Relaxed structures: RuPd2NiGe2

Films of RuPd2NiGe2 with (100) faces were cut to different thicknesses. Each has the bulk's composition, and bare surfaces. The in-plane lattice was held at the bulk's, and all atoms relaxed.

The (100) surface of RuPd2NiGe2 (P42/nmc), 3.7 Å film, spin-polarized, relaxed in r2SCAN:
12
Lattice="3.6944 0 0 0 12.6831 0 0 0 14.8257" pbc="T T F"
Ru 0 6.293 6.385
Ge 1.847 7.946 6.406
Ge 1.847 1.529 6.486
Ni 0 12.681 6.648
Pd 1.847 4.057 6.852
Pd 1.847 10.429 6.873
Pd 0 2.285 7.974
Pd 0 8.596 7.952
Ni 1.847 6.343 8.178
Ge 0 4.812 8.339
Ru 1.847 0.049 8.441
Ge 0 11.079 8.42

The (100) surface of RuPd2NiGe2 (P42/nmc), 3.7 Å film, spin-polarized, relaxed in PBEsol:
12
Lattice="3.6515 0 0 0 12.7226 0 0 0 14.8257" pbc="T T F"
Ru 0 6.32 6.422
Ge 1.826 7.994 6.381
Ge 1.826 1.558 6.466
Ni 0 12.712 6.651
Pd 1.826 4.085 6.86
Pd 1.826 10.469 6.876
Pd 0 8.615 7.95
Pd 0 2.276 7.966
Ni 1.826 6.372 8.174
Ru 1.826 0.041 8.404
Ge 0 4.803 8.36
Ge 0 11.09 8.444

The (100) surface of RuPd2NiGe2 (P42/nmc), 5.5 Å film, relaxed in r2SCAN:
18
Lattice="3.6944 0 0 0 12.6831 0 0 0 16.6515" pbc="T T F"
Ru 0 6.32 6.412
Ge 1.847 1.627 6.473
Ge 1.847 7.846 6.451
Ni 0 0.142 6.564
Pd 1.847 4.032 6.8
Pd 1.847 10.25 6.831
Ru 1.847 0.029 8.326
Pd 0 2.318 8.326
Ge 0 4.841 8.326
Ni 1.847 6.369 8.326
Pd 0 8.502 8.326
Ge 0 11.1 8.326
Pd 1.847 10.25 9.821
Pd 1.847 4.032 9.851
Ni 0 0.142 10.087
Ge 1.847 1.627 10.178
Ru 0 6.32 10.24
Ge 1.847 7.846 10.2

The (100) surface of RuPd2NiGe2 (P42/nmc), 5.5 Å film, relaxed in PBEsol:
18
Lattice="3.6515 0 0 0 12.7226 0 0 0 16.6515" pbc="T T F"
Ru 0 6.325 6.427
Ge 1.826 1.653 6.477
Ge 1.826 7.891 6.472
Ni 0 0.127 6.585
Pd 1.826 4.053 6.799
Pd 1.826 10.294 6.843
Ru 1.826 0.036 8.326
Pd 0 2.318 8.326
Ge 0 4.833 8.326
Ni 1.826 6.381 8.326
Pd 0 8.522 8.326
Ge 0 11.111 8.326
Pd 1.826 10.294 9.809
Pd 1.826 4.053 9.853
Ni 0 0.127 10.066
Ge 1.826 1.653 10.175
Ru 0 6.325 10.225
Ge 1.826 7.891 10.179

The (100) surface of RuPd2NiGe2 (P42/nmc), 7.3 Å film, relaxed in r2SCAN:
24
Lattice="3.6944 0 0 0 12.6831 0 0 0 18.4772" pbc="T T F"
Ge 1.847 1.645 6.427
Ru 0 6.364 6.436
Ni 0 0.107 6.473
Ge 1.847 7.895 6.503
Pd 1.847 4.068 6.795
Pd 1.847 10.303 6.853
Pd 0 2.325 8.208
Ru 1.847 0.08 8.258
Ge 0 4.812 8.289
Ni 1.847 6.357 8.329
Pd 0 8.628 8.343
Ge 0 11.148 8.304
Pd 1.847 10.397 10.134
Ni 0 12.667 10.148
Ge 1.847 1.529 10.188
Ru 0 6.262 10.219
Ge 1.847 7.877 10.173
Pd 1.847 4.016 10.27
Pd 0 8.721 11.624
Pd 0 2.273 11.682
Ni 1.847 6.234 12.004
Ge 0 11.13 11.974
Ru 1.847 12.66 12.041
Ge 0 4.696 12.05

The (100) surface of RuPd2NiGe2 (P42/nmc), 7.3 Å film, relaxed in PBEsol:
24
Lattice="3.6515 0 0 0 12.7226 0 0 0 18.4772" pbc="T T F"
Ge 1.826 1.667 6.412
Ni 0 0.08 6.484
Ru 0 6.337 6.493
Ge 1.826 7.907 6.533
Pd 1.826 4.076 6.832
Pd 1.826 10.316 6.881
Ru 1.826 0.068 8.228
Pd 0 2.31 8.212
Ge 0 11.15 8.329
Ge 0 4.787 8.356
Ni 1.826 6.356 8.364
Pd 0 8.631 8.357
Ni 0 0.005 10.114
Ge 1.826 1.574 10.121
Ge 1.826 7.934 10.148
Pd 1.826 10.453 10.12
Ru 0 6.294 10.249
Pd 1.826 4.052 10.265
Pd 0 2.285 11.646
Pd 0 8.768 11.596
Ge 0 11.177 11.944
Ru 1.826 0.025 11.984
Ni 1.826 6.281 11.993
Ge 0 4.694 12.065
